Relaxed structures: RbNaHg2Br6

Films of RbNaHg2Br6 with (11-20) faces were cut to different thicknesses. Each has the bulk's composition, and bare surfaces. Indices refer to the conventional cell of the ordered crystal (R-3). The in-plane lattice was held at the bulk's, and all atoms relaxed.

The (11-20) surface of RbNaHg2Br6 (R-3), 3.6 Å film, relaxed in PBEsol:
10
Lattice="11.667 -0.0005 0 -2.9866 8.7501 0 0 0 15.5144" pbc="T T F"
Br 5.071 1.275 6.467
Hg 7.422 1.78 7.01
Br 7.49 4.55 7.063
Br 9.8 1.394 7.507
Na -1.493 4.375 7.757
Rb 4.34 4.375 7.757
Br -1.12 7.356 8.008
Br 1.19 4.199 8.452
Hg 1.259 6.97 8.504
Br 3.61 7.475 9.047

The (11-20) surface of RbNaHg2Br6 (R-3), 7.1 Å film, relaxed in PBEsol:
20
Lattice="11.667 -0.0005 0 -2.9866 8.7501 0 0 0 19.0723" pbc="T T F"
Br 4.211 2.121 6.44
Br 7.523 4.118 6.768
Br -1.593 7.392 7.594
Hg 7.002 1.892 7.889
Hg 3.083 0.531 8.024
Na -1.486 4.417 8.04
Br 3.235 8.211 8.161
Br 1.272 3.639 8.441
Rb 4.42 4.941 8.411
Br 9.741 1.509 8.655
Br 6.266 2.866 10.418
Br 3.068 0.736 10.632
Rb 8.601 8.183 10.661
Br 9.786 4.913 10.911
Hg 1.257 3.844 11.048
Na 2.839 8.708 11.032
Hg 9.006 2.483 11.183
Br 2.947 5.733 11.478
Br 8.484 0.256 12.305
Br 0.129 2.254 12.633

The (11-20) surface of RbNaHg2Br6 (R-3), 10.7 Å film, relaxed in PBEsol:
30
Lattice="11.667 -0.0005 0 -2.9866 8.7501 0 0 0 22.6303" pbc="T T F"
Br 4.814 1.524 6.231
Br 8.435 3.31 6.194
Br 0.942 5.975 6.285
Rb 4.032 4.67 7.528
Hg 1.253 8.164 7.598
Hg 7.355 1.768 7.841
Na -1.182 4.639 7.968
Br 4.096 8.039 8.596
Br 8.247 6.191 9.084
Br 1.337 3.929 9.442
Br 9.592 2.443 9.818
Br 5.723 2.779 9.866
Br 0.291 8.26 9.963
Hg 7.89 4.235 10.779
Rb 0 0 11.315
Na 5.833 0 11.315
Hg 0.791 4.515 11.852
Br 8.39 0.49 12.668
Br 2.958 5.971 12.765
Br -0.911 6.306 12.812
Br 7.343 4.821 13.189
Br 0.433 2.558 13.546
Br 4.584 0.711 14.034
Na 9.862 4.111 14.662
Hg 1.326 6.981 14.79
Hg 7.428 0.586 15.032
Rb 4.649 4.08 15.102
Br 7.738 2.775 16.345
Br 0.245 5.44 16.436
Br 3.866 7.225 16.399

The (11-20) surface of RbNaHg2Br6 (R-3), 14.2 Å film, relaxed in PBEsol:
40
Lattice="11.667 -0.0005 0 -2.9866 8.7501 0 0 0 26.1883" pbc="T T F"
Br 4.188 1.098 6.078
Br 7.213 3.574 6.058
Br 0.97 5.315 6.478
Rb 4.13 4.275 7.367
Hg 1.096 7.728 7.389
Hg 7.205 1.576 7.529
Br 3.946 7.878 8.242
Br 9.803 1.831 8.68
Na -0.435 4.419 8.834
Br 1.848 2.594 9.383
Br 5.815 2.543 9.886
Br 0.241 7.364 9.851
Br 9.206 5.12 10.768
Rb 8.675 8.656 10.828
Hg 8.341 2.763 11.008
Na 2.67 8.514 11.084
Hg 2.737 3.446 11.625
Br 8.385 0.491 12.17
Br 3.589 5.748 12.25
Br 3.99 1.55 13.101
Br 0.35 2.825 13.088
Br -2.236 7.377 13.938
Br 7.622 3.884 14.018
Hg 1.603 0.929 14.563
Na -1.316 4.611 15.105
Hg 7.666 1.612 15.18
Rb 4.346 4.468 15.36
Br 3.814 8.004 15.42
Br 10.192 1.831 16.302
Br 1.112 5.761 16.337
Br 2.493 1.78 16.805
Na 1.788 8.705 17.355
Br 6.204 2.543 17.508
Br 9.075 5.247 17.947
Hg 8.802 2.798 18.659
Rb 0.21 0.1 18.821
Hg 0.257 5.397 18.799
Br 0.384 7.81 19.71
Br 8.794 0.8 20.13
Br 0.152 3.277 20.111
